Computed properties of NiCrO3 (R3)

NiCrO3 was derived from TiCrO3 (R32; itself made from Ti2O3 by substitution) by replacing Ti by Fe, then replacing Fe by Ni.

Method
PBE: plane-wave DFT (VASP), gave the structure
PBE+U: plane-wave DFT (GPAW; U = 3.7 eV on Cr 3d, U = 4.0 eV on Fe 3d, U = 6.2 eV on Ni 3d), at the PBE geometry

Computing times, on virtual CPUs of a shared server
Method | k-points | One run
PBE (VASP) | 7×7×7 | not given
PBE+U (GPAW) | 7×7×7 | 7.4 min on 8 CPUs
One run is the wall time to compute the 10-atom cell from scratch, at fixed geometry with those k-points, plus any analysis of its bands, orbitals and charges, which differs between methods.

Bulk NiCrO3 was computed with one antiparallel order, which can lower its symmetry. At its relaxed geometry under PBE, the parallel order ends about 35 meV per magnetic atom higher, and no other order was tried.

Structure
The crystal is trigonal (R3). Its primitive cell in JSON:
{"lattice_angstrom": [[2.4671, -1.4244, 4.4992], [0.0, 2.8487, 4.4992], [-2.4671, -1.4244, 4.4992]], "species": ["O", "O", "O", "O", "O", "O", "Ni", "Ni", "Cr", "Cr"], "fractional": [[0.8118, 0.1808, 0.5003], [0.5003, 0.8118, 0.1808], [0.1808, 0.5003, 0.8118], [0.6927, 0.2976, 0.0125], [0.0125, 0.6927, 0.2976], [0.2976, 0.0125, 0.6927], [0.6037, 0.6037, 0.6037], [0.4046, 0.4046, 0.4046], [0.9002, 0.9002, 0.9002], [0.0959, 0.0959, 0.0959]]}

Stability
The machine-learned potential PET-OMat-S relaxes the crystal into a higher symmetry, or very nearly so.

Properties
Property | Method and value
Band gap (eV) | PBE gives 0.13, PBE+U gives 0.04
Formation energy (eV/atom) | PBE gives −1.396
Spin moment per atom (μB) | PBE gives 0.20, PBE+U gives 0.17
Volume per atom (Å³) | PBE gives 9.49

The PBE gap is so narrow that the bands may be crossed or inverted.

Experiment
A sample of this composition has been made, with a cell that fits R-3c (quoted by Lee et al., 2011).